Relaxed structures: SnGe3S2TeSe

Hydrostatic pressure was applied to SnGe3S2TeSe. The atoms and the lattice relaxed at each pressure.

SnGe3S2TeSe (Cm), at 0.5 GPa, relaxed in PBEsol (GPAW):
{"group": "Cm", "cell": {"a": 26.707, "b": 3.96, "c": 6.826, "beta": 95.19}, "sites": [["Ge", "2a", 0.1189, 0.5, 0.8603], ["Ge", "2a", 0.1215, 0, 0.3873], ["Ge", "2a", 0.3805, 0.5, 0.6385], ["Ge", "2a", 0.381, 0, 0.1137], ["Ge", "2a", 0.4905, 0.5, 0.9961], ["Ge", "2a", 0.4918, 0, 0.4981], ["S", "2a", 0.1804, 0, 0.0603], ["S", "2a", 0.1895, 0.5, 0.5653], ["S", "2a", 0.4439, 0, 0.817], ["S", "2a", 0.4452, 0.5, 0.3129], ["Se", "2a", 0.0633, 0, 0.6867], ["Se", "2a", 0.3267, 0.5, 0.9417], ["Sn", "2a", 0.2382, 0.5, 0.2377], ["Sn", "2a", 0.2437, 0, 0.757], ["Te", "2a", 0.0633, 0.5, 0.1888], ["Te", "2a", 0.3217, 0, 0.4386]]}

SnGe3S2TeSe (Cm), at 1 GPa, relaxed in PBEsol (GPAW):
{"group": "Cm", "cell": {"a": 26.557, "b": 3.951, "c": 6.81, "beta": 95.2}, "sites": [["Ge", "2a", 0.1192, 0.5, 0.8608], ["Ge", "2a", 0.1218, 0, 0.3879], ["Ge", "2a", 0.3809, 0.5, 0.6386], ["Ge", "2a", 0.3813, 0, 0.1141], ["Ge", "2a", 0.4907, 0.5, 0.9959], ["Ge", "2a", 0.492, 0, 0.4985], ["S", "2a", 0.18, 0, 0.0597], ["S", "2a", 0.1891, 0.5, 0.565], ["S", "2a", 0.4437, 0, 0.8164], ["S", "2a", 0.4448, 0.5, 0.3127], ["Se", "2a", 0.0629, 0, 0.6868], ["Se", "2a", 0.3264, 0.5, 0.9416], ["Sn", "2a", 0.2385, 0.5, 0.2375], ["Sn", "2a", 0.244, 0, 0.7574], ["Te", "2a", 0.0631, 0.5, 0.1889], ["Te", "2a", 0.3216, 0, 0.4383]]}

SnGe3S2TeSe (Cm), at 1.5 GPa, relaxed in PBEsol (GPAW):
{"group": "Cm", "cell": {"a": 26.438, "b": 3.942, "c": 6.797, "beta": 95.17}, "sites": [["Ge", "2a", 0.1194, 0.5, 0.8608], ["Ge", "2a", 0.1221, 0, 0.388], ["Ge", "2a", 0.3812, 0.5, 0.6385], ["Ge", "2a", 0.3816, 0, 0.1146], ["Ge", "2a", 0.4909, 0.5, 0.9957], ["Ge", "2a", 0.4922, 0, 0.4989], ["S", "2a", 0.1796, 0, 0.0594], ["S", "2a", 0.1889, 0.5, 0.5648], ["S", "2a", 0.4435, 0, 0.8162], ["S", "2a", 0.4446, 0.5, 0.3127], ["Se", "2a", 0.0626, 0, 0.6866], ["Se", "2a", 0.3262, 0.5, 0.9417], ["Sn", "2a", 0.2387, 0.5, 0.2371], ["Sn", "2a", 0.2442, 0, 0.7578], ["Te", "2a", 0.063, 0.5, 0.189], ["Te", "2a", 0.3214, 0, 0.4382]]}
